Hf6TaWC8 (I4/mmm)

This crystal was derived from Hf3TiC4 (P4/mmm; itself made from HfC by substitution) by replacing Ti by Ta, then replacing 50% of the Ta by W in an ordered pattern.

How was it computed?
PBEsol: plane-wave DFT, gave the structure
PET-OMAD-S: machine-learned potential, relaxed for itself

Computing times, on virtual CPUs of a shared Intel Xeon (Granite Rapids) server
Method | k-points | One run
PBEsol | 7×7×7 | 3 min on 1 CPU
r2SCAN | 7×7×7 | 2.1 min on 2 CPUs
PET-OMAD-S | n/a | under 1 s on 1 CPU
One run is the wall time to compute the 16-atom cell from scratch, at fixed geometry with those k-points, plus any analysis of its bands, orbitals and charges, which differs between methods.

The density of states is a broadened average over interpolated bands, and can be 20% or more from the value at the Fermi level itself. The formation energy's elemental references include diamond-cubic C.

Where are the atoms?
data_Hf6TaWC8
_symmetry_space_group_name_H-M 'I4/mmm'
_symmetry_Int_Tables_number 139
_cell_length_a 4.551
_cell_length_b 4.551
_cell_length_c 18.134
_cell_angle_alpha 90
_cell_angle_beta 90
_cell_angle_gamma 90
loop_
_atom_site_label
_atom_site_fract_x
_atom_site_fract_y
_atom_site_fract_z
C1 0 0.5 0
C2 0 0 0.3788
C3 0 0 0.1211
C4 0 0.5 0.25
W1 0 0 0.5
Ta1 0 0 0
Hf1 0 0.5 0.1236
Hf2 0 0 0.251

What does the calculation predict?
Method | Formation energy (eV/atom) | Volume per atom (Å³) | Bulk modulus (GPa) | Density of states within 0.4 eV of E_F (states/eV per atom)
PBEsol | −0.832 | 11.74 | n/a | 0.25
PET-OMAD-S | −0.848 | 11.75 | 252 | n/a

It has no band gap in PBEsol.

What is known of its stability?
At 0 K, PET-OMAD-S finds it unstable, with imaginary vibration in a supercell of 64 atoms (down to 54i cm⁻¹).